Relaxed structures: Hf3S3Te2Se

A uniaxial stress strained Hf3S3Te2Se along [11-20]. Positive strain is tensile. Indices refer to the conventional cell of the ordered crystal (P31m). On the hexagonal axes of the simpler crystal in which Te and Se aren't told apart, [11-20] is of the type <10-10>. The atoms and the rest of the lattice relaxed, so that the only stress is the imposed one.

Hf3S3Te2Se (P31m), -2% uniaxial strain along [11-20], relaxed in PBE+D3(BJ) (VASP):
{"group": "Cm", "cell": {"a": 6.303, "b": 11.179, "c": 6.204, "beta": 90.47}, "sites": [["Hf", "2a", 0.3286, 0, 0.9747], ["Hf", "4b", 0.3348, 0.3355, 0.9752], ["S", "2a", 0.1643, 0.5, 0.7548], ["S", "4b", 0.1684, 0.1681, 0.7554], ["Se", "2a", 0.5, 0.5, 0.2411], ["Te", "4b", 0.0003, 0.3336, 0.2841]]}

Hf3S3Te2Se (P31m), -1% uniaxial strain along [11-20], relaxed in PBE+D3(BJ) (VASP):
{"group": "Cm", "cell": {"a": 6.367, "b": 11.158, "c": 6.193, "beta": 90.22}, "sites": [["Hf", "2a", 0.3288, 0, 0.9748], ["Hf", "4b", 0.3353, 0.3356, 0.975], ["S", "2a", 0.164, 0.5, 0.7558], ["S", "4b", 0.1683, 0.1682, 0.7561], ["Se", "2a", 0.4999, 0.5, 0.2403], ["Te", "4b", 0.0001, 0.3334, 0.2835]]}

Hf3S3Te2Se (P31m), +1% uniaxial strain along [11-20], relaxed in PBE+D3(BJ) (VASP):
{"group": "Cm", "cell": {"a": 6.496, "b": 11.121, "c": 6.169, "beta": 90.18}, "sites": [["Hf", "2a", 0.1622, 0.5, 0.0251], ["Hf", "4b", 0.1692, 0.1644, 0.0254], ["S", "2a", 0.4965, 0.5, 0.2422], ["S", "4b", 0.0013, 0.3317, 0.2425], ["Se", "2a", 0.3335, 0, 0.7613], ["Te", "4b", 0.3334, 0.3332, 0.7178]]}

Hf3S3Te2Se (P31m), +2% uniaxial strain along [11-20], relaxed in PBE+D3(BJ) (VASP):
{"group": "Cm", "cell": {"a": 6.56, "b": 11.104, "c": 6.157, "beta": 90.35}, "sites": [["Hf", "2a", 0.1621, 0.5, 0.0252], ["Hf", "4b", 0.1695, 0.1644, 0.0257], ["S", "2a", 0.496, 0.5, 0.2411], ["S", "4b", 0.0011, 0.3317, 0.2418], ["Se", "2a", 0.3337, 0, 0.762], ["Te", "4b", 0.3335, 0.3331, 0.7184]]}

Hf3S3Te2Se (P31m), +2% uniaxial strain along [11-20], other dimensions held, relaxed in PBE+D3(BJ) (VASP):
{"group": "Cm", "cell": {"a": 6.56, "b": 11.139, "c": 6.181, "beta": 90.0}, "sites": [["Hf", "2a", 0.162, 0.5, 0.0253], ["Hf", "4b", 0.1694, 0.1644, 0.0256], ["S", "2a", 0.4949, 0.5, 0.2398], ["S", "4b", 0.0001, 0.3316, 0.2406], ["Se", "2a", 0.3348, 0, 0.7634], ["Te", "4b", 0.3346, 0.3332, 0.7196]]}
